Relaxed structures: InGa2AsSb2

A uniaxial stress strained InGa2AsSb2 along [100]. Positive strain is tensile. Indices refer to the conventional cell of the ordered crystal (I-4m2). The atoms and the rest of the lattice relaxed, so that the only stress is the imposed one.

InGa2AsSb2 (I-4m2), -0.5% uniaxial strain along [100], relaxed in r2SCAN (VASP):
{"group": "Imm2", "cell": {"a": 4.304, "b": 4.327, "c": 18.471}, "sites": [["As", "2a", 0, 0, 0.2501], ["Ga", "2b", 0, 0.5, 0.3224], ["Ga", "2b", 0, 0.5, 0.6774], ["In", "2b", 0, 0.5, 0.9998], ["Sb", "2a", 0, 0, 0.5952], ["Sb", "2a", 0, 0, 0.9051]]}

InGa2AsSb2 (I-4m2), -0.5% uniaxial strain along [100], relaxed in PBEsol (Quantum ESPRESSO):
{"group": "Imm2", "cell": {"a": 4.289, "b": 4.312, "c": 18.356}, "sites": [["As", "2a", 0, 0, 0.2501], ["Ga", "2b", 0, 0.5, 0.3223], ["Ga", "2b", 0, 0.5, 0.6774], ["In", "2b", 0, 0.5, 0.9998], ["Sb", "2a", 0, 0, 0.5951], ["Sb", "2a", 0, 0, 0.9052]]}

InGa2AsSb2 (I-4m2), -0.5% uniaxial strain along [100], relaxed in LDA (CP2K):
{"group": "Imm2", "cell": {"a": 4.258, "b": 4.282, "c": 18.22}, "sites": [["As", "2b", 0, 0.5, 0.2501], ["Ga", "2a", 0, 0, 0.3225], ["Ga", "2a", 0, 0, 0.6772], ["In", "2a", 0, 0, 0.9998], ["Sb", "2b", 0, 0.5, 0.5951], ["Sb", "2b", 0, 0.5, 0.9053]]}

InGa2AsSb2 (I-4m2), +0.5% uniaxial strain along [100], relaxed in r2SCAN (VASP):
{"group": "Imm2", "cell": {"a": 4.325, "b": 4.347, "c": 18.386}, "sites": [["As", "2a", 0, 0, 0.2501], ["Ga", "2b", 0, 0.5, 0.3224], ["Ga", "2b", 0, 0.5, 0.6774], ["In", "2b", 0, 0.5, 0.9998], ["Sb", "2a", 0, 0, 0.5952], ["Sb", "2a", 0, 0, 0.9051]]}

InGa2AsSb2 (I-4m2), +0.5% uniaxial strain along [100], relaxed in PBEsol (Quantum ESPRESSO):
{"group": "Imm2", "cell": {"a": 4.307, "b": 4.332, "c": 18.277}, "sites": [["As", "2b", 0, 0.5, 0.2501], ["Ga", "2a", 0, 0, 0.3223], ["Ga", "2a", 0, 0, 0.6774], ["In", "2a", 0, 0, 0.9998], ["Sb", "2b", 0, 0.5, 0.5952], ["Sb", "2b", 0, 0.5, 0.9052]]}

InGa2AsSb2 (I-4m2), +0.5% uniaxial strain along [100], relaxed in LDA (CP2K):
{"group": "Imm2", "cell": {"a": 4.278, "b": 4.301, "c": 18.141}, "sites": [["As", "2b", 0, 0.5, 0.2501], ["Ga", "2a", 0, 0, 0.3225], ["Ga", "2a", 0, 0, 0.6772], ["In", "2a", 0, 0, 0.9998], ["Sb", "2b", 0, 0.5, 0.5951], ["Sb", "2b", 0, 0.5, 0.9053]]}

InGa2AsSb2 (I-4m2), +1% uniaxial strain along [100], relaxed in r2SCAN (VASP):
{"group": "Imm2", "cell": {"a": 4.324, "b": 4.369, "c": 18.347}, "sites": [["As", "2a", 0, 0, 0.2502], ["Ga", "2b", 0, 0.5, 0.3223], ["Ga", "2b", 0, 0.5, 0.6773], ["In", "2b", 0, 0.5, 0.9997], ["Sb", "2a", 0, 0, 0.5953], ["Sb", "2a", 0, 0, 0.9052]]}

InGa2AsSb2 (I-4m2), +1% uniaxial strain along [100], relaxed in PBEsol (Quantum ESPRESSO):
{"group": "Imm2", "cell": {"a": 4.307, "b": 4.354, "c": 18.229}, "sites": [["As", "2a", 0, 0, 0.2502], ["Ga", "2b", 0, 0.5, 0.3221], ["Ga", "2b", 0, 0.5, 0.6774], ["In", "2b", 0, 0.5, 0.9996], ["Sb", "2a", 0, 0, 0.5954], ["Sb", "2a", 0, 0, 0.9053]]}

InGa2AsSb2 (I-4m2), +1% uniaxial strain along [100], relaxed in LDA (CP2K):
{"group": "Imm2", "cell": {"a": 4.277, "b": 4.323, "c": 18.098}, "sites": [["As", "2a", 0, 0, 0.2502], ["Ga", "2b", 0, 0.5, 0.3224], ["Ga", "2b", 0, 0.5, 0.6771], ["In", "2b", 0, 0.5, 0.9996], ["Sb", "2a", 0, 0, 0.5952], ["Sb", "2a", 0, 0, 0.9054]]}

InGa2AsSb2 (I-4m2), +1% uniaxial strain along [100], other dimensions held, relaxed in r2SCAN (VASP):
{"group": "Imm2", "cell": {"a": 4.325, "b": 4.369, "c": 18.429}, "sites": [["As", "2a", 0, 0, 0.2502], ["Ga", "2b", 0, 0.5, 0.3223], ["Ga", "2b", 0, 0.5, 0.6773], ["In", "2b", 0, 0.5, 0.9997], ["Sb", "2a", 0, 0, 0.5953], ["Sb", "2a", 0, 0, 0.9053]]}

InGa2AsSb2 (I-4m2), +1% uniaxial strain along [100], other dimensions held, relaxed in PBEsol (Quantum ESPRESSO):
{"group": "Imm2", "cell": {"a": 4.311, "b": 4.354, "c": 18.312}, "sites": [["As", "2b", 0, 0.5, 0.2502], ["Ga", "2a", 0, 0, 0.3223], ["Ga", "2a", 0, 0, 0.6773], ["In", "2a", 0, 0, 0.9997], ["Sb", "2b", 0, 0.5, 0.5952], ["Sb", "2b", 0, 0.5, 0.9054]]}

InGa2AsSb2 (I-4m2), +1% uniaxial strain along [100], other dimensions held, relaxed in LDA (CP2K):
{"group": "Imm2", "cell": {"a": 4.28, "b": 4.323, "c": 18.181}, "sites": [["As", "2b", 0, 0.5, 0.2502], ["Ga", "2a", 0, 0, 0.3225], ["Ga", "2a", 0, 0, 0.6771], ["In", "2a", 0, 0, 0.9997], ["Sb", "2b", 0, 0.5, 0.5951], ["Sb", "2b", 0, 0.5, 0.9054]]}
